Relaxed structures: Hf2PtSe3STe2

In Hf2PtSe3STe2, a fraction x of the Hf atoms was replaced by Zr. Every composition used one cell of 9 atoms with 2 of these sites, and the atoms and the lattice relaxed.

Hf2PtSe3STe2 (Cm), relaxed in BEEF-vdW (VASP):
{"group": "Cm", "cell": {"a": 19.22, "b": 3.834, "c": 6.741, "beta": 92.06}, "sites": [["Hf", "2a", 0.1741, 0.5, 0.0056], ["Hf", "2a", 0.3483, 0, 0.0253], ["Pt", "2a", 0.4904, 0.5, 0.9953], ["S", "2a", 0.4434, 0, 0.7947], ["Se", "2a", 0.0487, 0.5, 0.1906], ["Se", "2a", 0.2224, 0, 0.2398], ["Se", "2a", 0.3916, 0.5, 0.2667], ["Te", "2a", 0.0987, 0, 0.7462], ["Te", "2a", 0.2823, 0.5, 0.7357]]}

HfZrPtSe3STe2 (Cm), relaxed in rVV10 (our DFT code):
{"group": "Cm", "cell": {"a": 19.23, "b": 3.862, "c": 6.285, "beta": 92.01}, "sites": [["Hf", "2a", 0.1718, 0.5, 0.0024], ["Pt", "2a", 0.4897, 0.5, 0.9947], ["S", "2a", 0.4449, 0, 0.7729], ["Se", "2a", 0.0475, 0.5, 0.21], ["Se", "2a", 0.2201, 0, 0.2533], ["Se", "2a", 0.3935, 0.5, 0.2978], ["Te", "2a", 0.0979, 0, 0.7174], ["Te", "2a", 0.2834, 0.5, 0.7211], ["Zr", "2a", 0.3512, 0, 0.0304]]}

HfZrPtSe3STe2 (Cm), relaxed in BEEF-vdW (VASP):
{"group": "Cm", "cell": {"a": 19.182, "b": 3.841, "c": 6.729, "beta": 91.84}, "sites": [["Hf", "2a", 0.1745, 0.5, 0.0069], ["Pt", "2a", 0.4892, 0.5, 0.994], ["S", "2a", 0.4446, 0, 0.7887], ["Se", "2a", 0.0477, 0.5, 0.1891], ["Se", "2a", 0.2209, 0, 0.2422], ["Se", "2a", 0.3916, 0.5, 0.2727], ["Te", "2a", 0.0992, 0, 0.7465], ["Te", "2a", 0.2821, 0.5, 0.7339], ["Zr", "2a", 0.3501, 0, 0.026]]}

Zr2PtSe3STe2 (Cm), relaxed in r2SCAN+D3(BJ) (our DFT code):
{"group": "Cm", "cell": {"a": 19.02, "b": 3.811, "c": 6.281, "beta": 91.83}, "sites": [["Pt", "2a", 0.4897, 0.5, 0.9942], ["S", "2a", 0.4458, 0, 0.7783], ["Se", "2a", 0.0456, 0.5, 0.2048], ["Se", "2a", 0.2215, 0, 0.2539], ["Se", "2a", 0.3943, 0.5, 0.2902], ["Te", "2a", 0.0968, 0, 0.7224], ["Te", "2a", 0.2838, 0.5, 0.7223], ["Zr", "2a", 0.1722, 0.5, 0.0037], ["Zr", "2a", 0.3502, 0, 0.0301]]}

Zr2PtSe3STe2 (Cm), relaxed in rVV10 (our DFT code):
{"group": "Cm", "cell": {"a": 19.251, "b": 3.868, "c": 6.284, "beta": 92.07}, "sites": [["Pt", "2a", 0.4892, 0.5, 0.9942], ["S", "2a", 0.4445, 0, 0.7725], ["Se", "2a", 0.0467, 0.5, 0.21], ["Se", "2a", 0.2212, 0, 0.2572], ["Se", "2a", 0.3935, 0.5, 0.2972], ["Te", "2a", 0.0971, 0, 0.7163], ["Te", "2a", 0.2837, 0.5, 0.7187], ["Zr", "2a", 0.1729, 0.5, 0.0032], ["Zr", "2a", 0.3512, 0, 0.0307]]}

Zr2PtSe3STe2 (Cm), relaxed in BEEF-vdW (VASP):
{"group": "Cm", "cell": {"a": 19.23, "b": 3.849, "c": 6.725, "beta": 91.92}, "sites": [["Pt", "2a", 0.4884, 0.5, 0.993], ["S", "2a", 0.444, 0, 0.7875], ["Se", "2a", 0.0467, 0.5, 0.1876], ["Se", "2a", 0.2224, 0, 0.247], ["Se", "2a", 0.3916, 0.5, 0.2721], ["Te", "2a", 0.0983, 0, 0.7467], ["Te", "2a", 0.2823, 0.5, 0.7315], ["Zr", "2a", 0.176, 0.5, 0.0084], ["Zr", "2a", 0.3503, 0, 0.0262]]}
